Relaxed structures: Sr7CaTi8O24

Biaxial strain was applied to Sr7CaTi8O24 in the (111) plane. Positive strain is tensile. The atoms and the rest of the lattice relaxed, so that the only stress is the imposed one.

Sr7CaTi8O24 (Pm-3m), unstable to distortion according to a learned potential, relaxed in PBE (VASP):
{"group": "Pm-3m", "cell": {"a": 7.869}, "sites": [["Ca", "1b", 0.5, 0.5, 0.5], ["O", "12i", 0, 0.2508, 0.2508], ["O", "12j", 0.2519, 0.2519, 0.5], ["Sr", "1a", 0, 0, 0], ["Sr", "3c", 0, 0.5, 0.5], ["Sr", "3d", 0, 0, 0.5], ["Ti", "8g", 0.2508, 0.2508, 0.2508]]}

Sr7CaTi8O24 (Pm-3m), -1% biaxial strain in the (111) plane, relaxed in PBE (VASP):
{"group": "R-3m", "cell": {"a": 11.017, "c": 13.717}, "sites": [["Ca", "3b", 0, 0, 0.5], ["O", "18f", 0, 0.2508, 0], ["O", "18g", 0, 0.2479, 0.5], ["O", "18h", 0.0828, 0.1655, 0.6656], ["O", "18h", 0.0836, 0.1672, 0.1672], ["Sr", "3a", 0, 0, 0], ["Sr", "9d", 0, 0.5, 0.5], ["Sr", "9e", 0, 0.5, 0], ["Ti", "6c", 0, 0, 0.2502], ["Ti", "18h", 0.0014, 0.5007, 0.2499]]}

Sr7CaTi8O24 (Pm-3m), -0.5% biaxial strain in the (111) plane, relaxed in PBE (VASP):
{"group": "R-3m", "cell": {"a": 11.072, "c": 13.672}, "sites": [["Ca", "3b", 0, 0, 0.5], ["O", "18f", 0, 0.2507, 0], ["O", "18g", 0, 0.2481, 0.5], ["O", "18h", 0.0827, 0.1655, 0.6654], ["O", "18h", 0.0836, 0.1672, 0.1672], ["Sr", "3a", 0, 0, 0], ["Sr", "9d", 0, 0.5, 0.5], ["Sr", "9e", 0, 0.5, 0], ["Ti", "6c", 0, 0, 0.2504], ["Ti", "18h", 0.0014, 0.5007, 0.2499]]}

Sr7CaTi8O24 (Pm-3m), +0.5% biaxial strain in the (111) plane, relaxed in PBE (VASP):
{"group": "R-3m", "cell": {"a": 11.183, "c": 13.584}, "sites": [["Ca", "3b", 0, 0, 0.5], ["O", "18f", 0, 0.2511, 0], ["O", "18g", 0, 0.2479, 0.5], ["O", "18h", 0.0826, 0.1652, 0.6657], ["O", "18h", 0.0837, 0.1674, 0.1668], ["Sr", "3a", 0, 0, 0], ["Sr", "9d", 0, 0.5, 0.5], ["Sr", "9e", 0, 0.5, 0], ["Ti", "6c", 0, 0, 0.2523], ["Ti", "18h", 0.0001, 0.5001, 0.2492]]}

Sr7CaTi8O24 (Pm-3m), +1% biaxial strain in the (111) plane, relaxed in PBE (VASP):
{"group": "R-3m", "cell": {"a": 11.239, "c": 13.544}, "sites": [["Ca", "3b", 0, 0, 0.5], ["O", "18f", 0, 0.2509, 0], ["O", "18g", 0, 0.2482, 0.5], ["O", "18h", 0.0826, 0.1652, 0.6655], ["O", "18h", 0.0837, 0.1674, 0.167], ["Sr", "3a", 0, 0, 0], ["Sr", "9d", 0, 0.5, 0.5], ["Sr", "9e", 0, 0.5, 0], ["Ti", "6c", 0, 0, 0.2522], ["Ti", "18h", 0.0002, 0.5001, 0.2493]]}

Sr7CaTi8O24 (Pm-3m), +1% biaxial strain in the (111) plane, other dimensions held, relaxed in PBE (VASP):
{"group": "R-3m", "cell": {"a": 11.239, "c": 13.629}, "sites": [["Ca", "3b", 0, 0, 0.5], ["O", "18f", 0, 0.2509, 0], ["O", "18g", 0, 0.2485, 0.5], ["O", "18h", 0.0825, 0.1651, 0.6654], ["O", "18h", 0.0837, 0.1675, 0.167], ["Sr", "3a", 0, 0, 0], ["Sr", "9d", 0, 0.5, 0.5], ["Sr", "9e", 0, 0.5, 0], ["Ti", "6c", 0, 0, 0.2528], ["Ti", "18h", 0, 0.5, 0.7509]]}
